Relaxed structures: FeAuSb4

Films of FeAuSb4 with (010) faces were cut to different thicknesses. Each has the bulk's composition, and bare surfaces. Indices refer to the conventional cell of the ordered crystal (P21/c). The in-plane lattice was held at the bulk's, and all atoms relaxed.

The (010) surface of FeAuSb4 (P21/c), 6.4 Å film, spin-polarized, relaxed in PBEsol:
12
Lattice="6.4443 -0.0182 0 -0.309 6.3873 0 0 0 18.025" pbc="T T F"
Sb 0.736 2.024 6.651
Sb 5.413 4.255 7.054
Au 3.025 3.167 7.207
Fe 0.007 0.052 7.88
Sb 1.93 5.418 7.909
Sb 4.227 1.008 8.017
Sb 1.005 1.017 10.008
Fe 3.229 0.043 10.145
Sb 5.153 5.409 10.116
Au 6.247 3.158 10.818
Sb 2.191 4.264 10.971
Sb 3.959 2.015 11.374

The (010) surface of FeAuSb4 (P21/c), 9.6 Å film, relaxed in PBEsol:
18
Lattice="6.4443 -0.0182 0 -0.309 6.3873 0 0 0 21.2212" pbc="T T F"
Sb 0.706 1.039 6.79
Sb 1.805 4.666 6.822
Au 2.953 2.263 7.737
Sb 5.471 3.154 7.91
Sb 3.929 6.289 8.257
Fe -0.137 5.439 8.405
Sb 2.072 4.291 9.686
Sb 1.054 0.843 9.92
Fe 3.222 -0.009 10.611
Au -0.154 3.194 10.611
Sb 5.081 5.526 11.301
Sb 4.063 2.078 11.535
Fe 6.272 0.93 12.816
Sb 2.207 0.08 12.964
Sb 0.665 3.215 13.311
Au 3.182 4.106 13.484
Sb 4.33 1.703 14.4
Sb 5.429 5.33 14.431
